Triclinic C26H10N4Se4 from first principles

This crystal was built from C26H10N4S4 (P-1) by replacing S by Se.

Structure relaxed by r2SCAN+D3(BJ) in our DFT code. Also run on that structure: the hybrid HSE06+D3(BJ) (VASP).

Computing times, on virtual CPUs of a shared AMD EPYC server
Method | k-points | One run
r2SCAN+D3(BJ) (our DFT code) | 3×3×2 | 59 s on 2 CPUs
r2SCAN+rVV10 (our DFT code) | 3×3×2 | 2 min on 6 CPUs
HISS+SOC (our DFT code) | 2×2×1 | 3.4 min on 4 CPUs
HSE06+D3(BJ) (VASP) | 2×2×2 | not given
One run is the wall time to compute the 44-atom cell from scratch, at fixed geometry with those k-points, plus any analysis of its bands, orbitals and charges, which differs between methods. Semilocal runs correct the energies, forces and stresses of HSE06+D3(BJ) (VASP) for a coarse k-mesh, and a single run's time leaves them out.

The formation energy's elemental references include diamond-cubic C. The HSE06+D3(BJ) k-mesh is coarse, which can put its gap about 0.1 eV off.

data_C26H10N4Se4
_symmetry_space_group_name_H-M 'P-1'
_symmetry_Int_Tables_number 2
_cell_length_a 7.615
_cell_length_b 7.797
_cell_length_c 9.417
_cell_angle_alpha 100.62
_cell_angle_beta 98.86
_cell_angle_gamma 95.97
loop_
_atom_site_label
_atom_site_fract_x
_atom_site_fract_y
_atom_site_fract_z
H1 0.0515 0.2176 0.962
H2 0.7392 0.262 0.0342
H3 0.2048 0.5601 0.5718
H4 0.196 0.0631 0.539
H5 0.6116 0.0392 0.2717
C1 0.0578 0.7368 0.1015
C2 0.2218 0.7107 0.0658
C3 0.3339 0.6485 0.1736
C4 0.2627 0.625 0.2969
C5 0.372 0.5623 0.4066
C6 0.5421 0.5309 0.3679
C7 0.3315 0.5317 0.5408
C8 0.3885 0.0597 0.3907
C9 0.3289 0.0356 0.5233
C10 0.5641 0.0217 0.3713
C11 0.2784 0.1194 0.2822
C12 0.1067 0.1644 0.2988
C13 0.331 0.1366 0.1476
N1 0.9661 0.2037 0.3104
N2 0.3706 0.1497 0.0357
Se1 0.0293 0.683 0.2822
Se2 0.5681 0.5872 0.1845

Property | r2SCAN+D3(BJ) | HSE06+D3(BJ)
Band gap (eV) | 0.40 | 0.79
Formation energy (eV/atom) | 0.190 | n/a
Volume per atom (Å³) | 12.23 | n/a

In r2SCAN+D3(BJ) the gap is indirect; the valence edge is mainly Se p and C p; the conduction edge is mainly C p and N p.

At 0 K, the machine-learned potential SevenNet-0+D3(BJ) finds no imaginary vibration at the zone centre. In r2SCAN+D3(BJ) it is unstable against its elements.